Crystal record: SnGe3Se4 (P-1)

This crystal was derived from SnGe3Se4 (Pm; itself made from GeSe by substitution) by rearranging the Ge and Sn atoms into a pattern of space group P-1.

Structure relaxed by rev-vdW-DF2 in the program VASP.

Computing times, on virtual CPUs of a shared server
Method | k-points | One run
rev-vdW-DF2 (VASP) | 5×5×5 | 4.1 min on 16 CPUs
One run is the wall time to compute the 16-atom cell from scratch, at fixed geometry with those k-points, plus any analysis of its bands, orbitals and charges, which differs between methods.

In rev-vdW-DF2, the valence edge lies off the points of symmetry and was only roughly located, which at times puts the hole mass 10% or more off. In rev-vdW-DF2 another ordering, of space group Cm, lies 2 meV/atom lower.

{"space_group": "P-1 (No. 2)", "abc_angstrom": [5.946, 5.949, 11.811], "angles": [102.72, 102.38, 96.38], "sites": [["Ge", "2i", 0.2454, 0.1245, 0.621], ["Ge", "2i", 0.2574, 0.3778, 0.3806], ["Ge", "2i", 0.6346, 0.2595, 0.1313], ["Sn", "2i", 0.1462, 0.7349, 0.1142], ["Se", "2i", 0.8031, 0.3093, 0.3569], ["Se", "2i", 0.3037, 0.8094, 0.3615], ["Se", "2i", 0.2072, 0.2196, 0.152], ["Se", "2i", 0.31, 0.2935, 0.8502]]}

Ge has 3 Se at 2.58 to 2.64 Å.

Band gap (eV): rev-vdW-DF2 gives 0.66
Formation energy (eV/atom): rev-vdW-DF2 gives −0.299
Volume per atom (Å³): rev-vdW-DF2 gives 24.53
Harmonic-mean electron mass (m_e): rev-vdW-DF2 gives 0.220
Harmonic-mean hole mass (m_e): rev-vdW-DF2 gives 0.33

In rev-vdW-DF2 the gap is indirect; the valence edge is mainly Se p; the conduction edge is mainly Ge p and Sn p.